Relaxed structures: Mg3B2O6

In Mg3B2O6, every O atom was replaced by S or Se. Each began in the structure of Mg3B2O6, and the atoms and the lattice relaxed within its symmetry.

Mg3B2O6 (Pnnm), relaxed in PBE (VASP):
{"group": "Pnnm", "cell": {"a": 4.537, "b": 5.448, "c": 8.496}, "sites": [["B", "4g", 0.0457, 0.2445, 0.5], ["Mg", "2a", 0, 0, 0], ["Mg", "4f", 0, 0.5, 0.1869], ["O", "4g", 0.2494, 0.8208, 0.5], ["O", "8h", 0.2016, 0.2957, 0.3612]]}
